Relaxed structures: CaMgSn6

In CaMgSn6, one Ca atom in 4 was replaced by Y, Hf or Ta. All runs used one cell of 32 atoms, in which the atoms and the lattice relaxed.

CaMgSn6 (P4/mmm), relaxed in r2SCAN:
{"group": "P4/mmm", "cell": {"a": 4.749, "c": 9.255}, "sites": [["Ca", "1a", 0, 0, 0], ["Mg", "1b", 0, 0, 0.5], ["Sn", "1c", 0.5, 0.5, 0], ["Sn", "1d", 0.5, 0.5, 0.5], ["Sn", "4i", 0, 0.5, 0.2601]]}

CaMgSn6 (P4/mmm), relaxed in PBEsol:
{"group": "P4/mmm", "cell": {"a": 4.7, "c": 9.215}, "sites": [["Ca", "1a", 0, 0, 0], ["Mg", "1b", 0, 0, 0.5], ["Sn", "1c", 0.5, 0.5, 0], ["Sn", "1d", 0.5, 0.5, 0.5], ["Sn", "4i", 0, 0.5, 0.2582]]}

CaMgSn6 (P4/mmm), relaxed in HSE06:
{"group": "P4/mmm", "cell": {"a": 4.751, "c": 9.269}, "sites": [["Ca", "1a", 0, 0, 0], ["Mg", "1b", 0, 0, 0.5], ["Sn", "1c", 0.5, 0.5, 0], ["Sn", "1d", 0.5, 0.5, 0.5], ["Sn", "4i", 0, 0.5, 0.26]]}

CaMgSn6 (P4/mmm), relaxed in HISS:
{"group": "P4/mmm", "cell": {"a": 4.745, "c": 9.233}, "sites": [["Ca", "1a", 0, 0, 0], ["Mg", "1b", 0, 0, 0.5], ["Sn", "1c", 0.5, 0.5, 0], ["Sn", "1d", 0.5, 0.5, 0.5], ["Sn", "4i", 0, 0.5, 0.2603]]}

Y substituting for Ca in CaMgSn6 (P4/mmm), 1 in 4, relaxed in r2SCAN:
{"group": "I4/mmm", "cell": {"a": 9.441, "c": 18.665}, "sites": [["Ca", "2b", 0, 0, 0.5], ["Ca", "4c", 0, 0.5, 0], ["Mg", "4d", 0, 0.5, 0.25], ["Mg", "4e", 0, 0, 0.2507], ["Sn", "8f", 0.25, 0.25, 0.25], ["Sn", "8h", 0.2481, 0.2481, 0], ["Sn", "16n", 0, 0.2471, 0.1286], ["Sn", "16n", 0, 0.2518, 0.3693], ["Y", "2a", 0, 0, 0]]}

Y substituting for Ca in CaMgSn6 (P4/mmm), 1 in 4, relaxed in PBEsol:
{"group": "I4/mmm", "cell": {"a": 9.36, "c": 18.509}, "sites": [["Ca", "2b", 0, 0, 0.5], ["Ca", "4c", 0, 0.5, 0], ["Mg", "4d", 0, 0.5, 0.25], ["Mg", "4e", 0, 0, 0.2508], ["Sn", "8f", 0.25, 0.25, 0.25], ["Sn", "8h", 0.2484, 0.2484, 0], ["Sn", "16n", 0, 0.2472, 0.128], ["Sn", "16n", 0, 0.2514, 0.3704], ["Y", "2a", 0, 0, 0]]}

Y substituting for Ca in CaMgSn6 (P4/mmm), 1 in 4, relaxed in HSE06:
{"group": "I4/mmm", "cell": {"a": 9.452, "c": 18.649}, "sites": [["Ca", "2b", 0, 0, 0.5], ["Ca", "4c", 0, 0.5, 0], ["Mg", "4d", 0, 0.5, 0.25], ["Mg", "4e", 0, 0, 0.2505], ["Sn", "8f", 0.25, 0.25, 0.25], ["Sn", "8h", 0.2478, 0.2478, 0], ["Sn", "16n", 0, 0.2467, 0.1284], ["Sn", "16n", 0, 0.2518, 0.3693], ["Y", "2a", 0, 0, 0]]}

Hf substituting for Ca in CaMgSn6 (P4/mmm), 1 in 4, relaxed in r2SCAN:
{"group": "I4/mmm", "cell": {"a": 9.412, "c": 18.688}, "sites": [["Ca", "2b", 0, 0, 0.5], ["Ca", "4c", 0, 0.5, 0], ["Hf", "2a", 0, 0, 0], ["Mg", "4d", 0, 0.5, 0.25], ["Mg", "4e", 0, 0, 0.2511], ["Sn", "8f", 0.25, 0.25, 0.25], ["Sn", "8h", 0.2418, 0.2418, 0], ["Sn", "16n", 0, 0.2358, 0.124], ["Sn", "16n", 0, 0.2546, 0.3666]]}

Hf substituting for Ca in CaMgSn6 (P4/mmm), 1 in 4, relaxed in PBEsol:
{"group": "I4/mmm", "cell": {"a": 9.312, "c": 18.583}, "sites": [["Ca", "2b", 0, 0, 0.5], ["Ca", "4c", 0, 0.5, 0], ["Hf", "2a", 0, 0, 0], ["Mg", "4d", 0, 0.5, 0.25], ["Mg", "4e", 0, 0, 0.2509], ["Sn", "8f", 0.25, 0.25, 0.25], ["Sn", "8h", 0.2434, 0.2434, 0], ["Sn", "16n", 0, 0.2379, 0.1241], ["Sn", "16n", 0, 0.2541, 0.3686]]}

Hf substituting for Ca in CaMgSn6 (P4/mmm), 1 in 4, relaxed in HSE06:
{"group": "I4/mmm", "cell": {"a": 9.423, "c": 18.693}, "sites": [["Ca", "2b", 0, 0, 0.5], ["Ca", "4c", 0, 0.5, 0], ["Hf", "2a", 0, 0, 0], ["Mg", "4d", 0, 0.5, 0.25], ["Mg", "4e", 0, 0, 0.2506], ["Sn", "8f", 0.25, 0.25, 0.25], ["Sn", "8h", 0.2416, 0.2416, 0], ["Sn", "16n", 0, 0.2356, 0.124], ["Sn", "16n", 0, 0.255, 0.3664]]}

Ta substituting for Ca in CaMgSn6 (P4/mmm), 1 in 4, relaxed in r2SCAN:
{"group": "I4/mmm", "cell": {"a": 9.462, "c": 18.454}, "sites": [["Ca", "2b", 0, 0, 0.5], ["Ca", "4c", 0, 0.5, 0], ["Mg", "4d", 0, 0.5, 0.25], ["Mg", "4e", 0, 0, 0.2517], ["Sn", "8f", 0.25, 0.25, 0.25], ["Sn", "8h", 0.2386, 0.2386, 0], ["Sn", "16n", 0, 0.2317, 0.1223], ["Sn", "16n", 0, 0.2564, 0.3661], ["Ta", "2a", 0, 0, 0]]}

Ta substituting for Ca in CaMgSn6 (P4/mmm), 1 in 4, relaxed in PBEsol:
{"group": "I4/mmm", "cell": {"a": 9.343, "c": 18.384}, "sites": [["Ca", "2b", 0, 0, 0.5], ["Ca", "4c", 0, 0.5, 0], ["Mg", "4d", 0, 0.5, 0.25], ["Mg", "4e", 0, 0, 0.2514], ["Sn", "8f", 0.25, 0.25, 0.25], ["Sn", "8h", 0.2407, 0.2407, 0], ["Sn", "16n", 0, 0.2345, 0.1227], ["Sn", "16n", 0, 0.2556, 0.3682], ["Ta", "2a", 0, 0, 0]]}

Ta substituting for Ca in CaMgSn6 (P4/mmm), 1 in 4, relaxed in HSE06:
{"group": "I4/mmm", "cell": {"a": 9.455, "c": 18.5}, "sites": [["Ca", "2b", 0, 0, 0.5], ["Ca", "4c", 0, 0.5, 0], ["Mg", "4d", 0, 0.5, 0.25], ["Mg", "4e", 0, 0, 0.251], ["Sn", "8f", 0.25, 0.25, 0.25], ["Sn", "8h", 0.2378, 0.2378, 0], ["Sn", "16n", 0, 0.2318, 0.1225], ["Sn", "16n", 0, 0.2565, 0.3662], ["Ta", "2a", 0, 0, 0]]}

Ta substituting for Ca in CaMgSn6 (P4/mmm), 1 in 4, relaxed in HISS:
{"group": "I4/mmm", "cell": {"a": 9.447, "c": 18.432}, "sites": [["Ca", "2b", 0, 0, 0.5], ["Ca", "4c", 0, 0.5, 0], ["Mg", "4d", 0, 0.5, 0.25], ["Mg", "4e", 0, 0, 0.2509], ["Sn", "8f", 0.25, 0.25, 0.25], ["Sn", "8h", 0.2364, 0.2364, 0], ["Sn", "16n", 0, 0.2309, 0.1224], ["Sn", "16n", 0, 0.2565, 0.3655], ["Ta", "2a", 0, 0, 0]]}
